Relaxed structures: Li3N

Biaxial strain was applied to Li3N in the (0001) plane. Positive strain is tensile. The atoms and the rest of the lattice relaxed, so that the only stress is the imposed one.

Li3N (P6/mmm), relaxed in AM05 (SIESTA):
{"group": "P6/mmm", "cell": {"a": 3.68, "c": 3.896}, "sites": [["Li", "1b", 0, 0, 0.5], ["Li", "2c", "1/3", "2/3", 0], ["N", "1a", 0, 0, 0]]}

Li3N (P6/mmm), -0.5% biaxial strain in the (0001) plane, relaxed in PBEsol (VASP):
{"group": "P6/mmm", "cell": {"a": 3.591, "c": 3.851}, "sites": [["Li", "1b", 0, 0, 0.5], ["Li", "2c", "1/3", "2/3", 0], ["N", "1a", 0, 0, 0]]}

Li3N (P6/mmm), -0.5% biaxial strain in the (0001) plane, relaxed in r2SCAN (VASP):
{"group": "P6/mmm", "cell": {"a": 3.598, "c": 3.863}, "sites": [["Li", "1b", 0, 0, 0.5], ["Li", "2c", "1/3", "2/3", 0], ["N", "1a", 0, 0, 0]]}

Li3N (P6/mmm), -0.5% biaxial strain in the (0001) plane, relaxed in AM05 (SIESTA):
{"group": "P6/mmm", "cell": {"a": 3.661, "c": 3.898}, "sites": [["Li", "1b", 0, 0, 0.5], ["Li", "2c", "1/3", "2/3", 0], ["N", "1a", 0, 0, 0]]}

Li3N (P6/mmm), +0.5% biaxial strain in the (0001) plane, relaxed in PBEsol (VASP):
{"group": "P6/mmm", "cell": {"a": 3.627, "c": 3.847}, "sites": [["Li", "1b", 0, 0, 0.5], ["Li", "2c", "1/3", "2/3", 0], ["N", "1a", 0, 0, 0]]}

Li3N (P6/mmm), +0.5% biaxial strain in the (0001) plane, relaxed in r2SCAN (VASP):
{"group": "P6/mmm", "cell": {"a": 3.634, "c": 3.86}, "sites": [["Li", "1b", 0, 0, 0.5], ["Li", "2c", "1/3", "2/3", 0], ["N", "1a", 0, 0, 0]]}

Li3N (P6/mmm), +0.5% biaxial strain in the (0001) plane, relaxed in AM05 (SIESTA):
{"group": "P6/mmm", "cell": {"a": 3.698, "c": 3.893}, "sites": [["Li", "1b", 0, 0, 0.5], ["Li", "2c", "1/3", "2/3", 0], ["N", "1a", 0, 0, 0]]}

Li3N (P6/mmm), +1% biaxial strain in the (0001) plane, relaxed in PBEsol (VASP):
{"group": "P6/mmm", "cell": {"a": 3.645, "c": 3.846}, "sites": [["Li", "1b", 0, 0, 0.5], ["Li", "2c", "1/3", "2/3", 0], ["N", "1a", 0, 0, 0]]}

Li3N (P6/mmm), +1% biaxial strain in the (0001) plane, relaxed in r2SCAN (VASP):
{"group": "P6/mmm", "cell": {"a": 3.652, "c": 3.862}, "sites": [["Li", "1b", 0, 0, 0.5], ["Li", "2c", "1/3", "2/3", 0], ["N", "1a", 0, 0, 0]]}

Li3N (P6/mmm), +1% biaxial strain in the (0001) plane, relaxed in AM05 (SIESTA):
{"group": "P6/mmm", "cell": {"a": 3.716, "c": 3.89}, "sites": [["Li", "1b", 0, 0, 0.5], ["Li", "2c", "1/3", "2/3", 0], ["N", "1a", 0, 0, 0]]}

Li3N (P6/mmm), +1% biaxial strain in the (0001) plane, other dimensions held, relaxed in PBEsol (VASP):
{"group": "P6/mmm", "cell": {"a": 3.645, "c": 3.849}, "sites": [["Li", "1b", 0, 0, 0.5], ["Li", "2c", "1/3", "2/3", 0], ["N", "1a", 0, 0, 0]]}

Li3N (P6/mmm), +1% biaxial strain in the (0001) plane, other dimensions held, relaxed in r2SCAN (VASP):
{"group": "P6/mmm", "cell": {"a": 3.652, "c": 3.861}, "sites": [["Li", "1b", 0, 0, 0.5], ["Li", "2c", "1/3", "2/3", 0], ["N", "1a", 0, 0, 0]]}

Li3N (P6/mmm), +1% biaxial strain in the (0001) plane, other dimensions held, relaxed in AM05 (SIESTA):
{"group": "P6/mmm", "cell": {"a": 3.716, "c": 3.895}, "sites": [["Li", "1b", 0, 0, 0.5], ["Li", "2c", "1/3", "2/3", 0], ["N", "1a", 0, 0, 0]]}
